Relaxed structures: InGaSe2

In InGaSe2, one Ga atom in 8 was replaced by Fe or Cd. All runs used one cell of 32 atoms, in which the atoms and the lattice relaxed.

InGaSe2 (P-6m2), relaxed in PBE+D3 (SIESTA):
{"group": "P-6m2", "cell": {"a": 3.95, "c": 16.28}, "sites": [["Ga", "2h", "1/3", "2/3", 0.4247], ["In", "2i", "2/3", "1/3", 0.0859], ["Se", "2g", 0, 0, 0.356], ["Se", "2h", "1/3", "2/3", 0.1694]]}

Cd substituting for Ga in InGaSe2 (P-6m2), 1 in 8, spin-polarized, relaxed in PBE+D3(BJ) (GPAW):
{"group": "P3m1", "cell": {"a": 7.864, "c": 16.004}, "sites": [["Cd", "1a", 0, 0, 0.4211], ["Ga", "1a", 0, 0, 0.5801], ["Ga", "3d", 0.5021, 0.0042, 0.5764], ["Ga", "3d", 0.5045, 0.0091, 0.4216], ["In", "1c", "2/3", "1/3", 0.0876], ["In", "1c", "2/3", "1/3", 0.9137], ["In", "3d", 0.1669, 0.3339, 0.0871], ["In", "3d", 0.1671, 0.3342, 0.9135], ["Se", "1a", 0, 0, 0.17], ["Se", "1a", 0, 0, 0.8306], ["Se", "1b", "1/3", "2/3", 0.3596], ["Se", "1b", "1/3", "2/3", 0.6425], ["Se", "3d", 0.0003, 0.5002, 0.1705], ["Se", "3d", 0.3373, 0.1686, 0.6488], ["Se", "3d", 0.3482, 0.1741, 0.3504], ["Se", "3d", 0.5002, 0.0004, 0.8299]]}

Cd substituting for Ga in InGaSe2 (P-6m2), 1 in 8, spin-polarized, relaxed in PBE+D3 (SIESTA):
{"group": "P3m1", "cell": {"a": 7.961, "c": 16.034}, "sites": [["Cd", "1a", 0, 0, 0.421], ["Ga", "1a", 0, 0, 0.5799], ["Ga", "3d", 0.5019, 0.0038, 0.5759], ["Ga", "3d", 0.5045, 0.009, 0.4216], ["In", "1c", "2/3", "1/3", 0.0883], ["In", "1c", "2/3", "1/3", 0.9135], ["In", "3d", 0.1668, 0.3336, 0.0878], ["In", "3d", 0.167, 0.3339, 0.9132], ["Se", "1a", 0, 0, 0.1711], ["Se", "1a", 0, 0, 0.8301], ["Se", "1b", "1/3", "2/3", 0.36], ["Se", "1b", "1/3", "2/3", 0.6418], ["Se", "3d", 0.0005, 0.5003, 0.1712], ["Se", "3d", 0.3378, 0.1689, 0.6479], ["Se", "3d", 0.3485, 0.1743, 0.351], ["Se", "3d", 0.5002, 0.0004, 0.8295]]}
